Crystal record: Mn3FePd4 (P4/mmm)

This crystal was modelled from Mn3FeCo4 (P4/mmm) by replacing Co by Pd.

The geometry is from PBEsol (VASP, 500 eV cutoff) under symmetry constraints. Single-point runs followed with the hybrid HSE06 (our DFT code).

Computing times, on virtual CPUs of a shared AMD EPYC server
Method | k-points | One run
PBEsol (VASP) | 12×12×3 | not given
TASK (VASP) | 12×12×3 | not given
r2SCAN (our DFT code) | 12×12×3 | 83 s on 1 CPU
HSE06 (our DFT code) | 10×10×3 | 79 s on 12 CPUs
PBEsol+DMFT (w2dynamics) | 14×14×4 | not given
One run is the wall time to compute the 8-atom cell from scratch, at fixed geometry with those k-points, plus any analysis of its bands, orbitals and charges, which differs between methods. DMFT's k-points and times are for primitive cells, which can have fewer atoms, and one run covers its bands and all the iterations of its loop.

The cell's proportions changed by 23% as it relaxed. The formation energy's elemental references include antiferromagnetic fcc Mn. The anisotropy is the energy with the spins across an axis, as a mean over such directions, less that with them along it. Here that axis is the crystal's main axis of symmetry. It is the spin-orbit part alone, with no dipolar or shape energy, for a perfectly ordered crystal at 0 K, from the magnetic force theorem on a finer k-mesh than the one listed (in the first method, 23×23×5). In tests on 17 metals, PBEsol gave the measured sign for 16, but came within a factor of two for only 10. HSE06 tends to make a metal's bands too wide and its moments too large, so a GGA is often nearer to measurement. Bulk Mn3FePd4 was computed with parallel spins. At its relaxed geometry under PBEsol, one antiparallel start ends about 140 meV per magnetic atom lower, so the moment, gap and stability given are not the ground state's.

Property | Method and value
Formation energy (eV/atom) | PBEsol gives −0.050
Spin moment per atom (μB) | PBEsol gives 2.04, HSE06 gives 2.18
Volume per atom (Å³) | PBEsol gives 14.08
Magnetocrystalline anisotropy (positive for an easy axis), in meV/atom | PBEsol gives 0.060

It has no band gap in PBEsol, and the states at the Fermi level are mainly Mn d and Fe d. It has none in HSE06 either. r2SCAN in our DFT code disagrees on the formation energy, giving −0.365 eV/atom. Dynamical mean-field theory (PBEsol+DMFT in w2dynamics; U = 6.6 eV and J = 0.82 eV on Fe d; U = 6 eV and J = 0.76 eV on Mn d; U = 5.1 eV and J = 0.7 eV on Pd d) describes the paramagnet at 600 K. Such results depend on U and J. The paramagnet is a metal whose carriers scatter strongly off the large moments of Mn and Fe, so no mass enhancement is given. It has unscreened d moments of up to 4.0 μB.

At 0 K, PBEsol in our DFT code finds no imaginary vibration at the zone centre, though the machine-learned potential PET-OMat-S finds it unstable, with imaginary vibration in a supercell of 32 atoms (down to 42i cm⁻¹).

The crystal is tetragonal (P4/mmm). Its primitive cell in JSON:
{"lattice_angstrom": [[2.8355, 0.0, 0.0], [0.0, 2.8355, 0.0], [0.0, 0.0, 14.0143]], "species": ["Mn", "Mn", "Mn", "Fe", "Pd", "Pd", "Pd", "Pd"], "fractional": [[0.0, 0.0, 0.0], [0.0, 0.0, 0.2517], [0.0, 0.0, 0.7483], [0.0, 0.0, 0.5], [0.5, 0.5, 0.1259], [0.5, 0.5, 0.8741], [0.5, 0.5, 0.3776], [0.5, 0.5, 0.6224]]}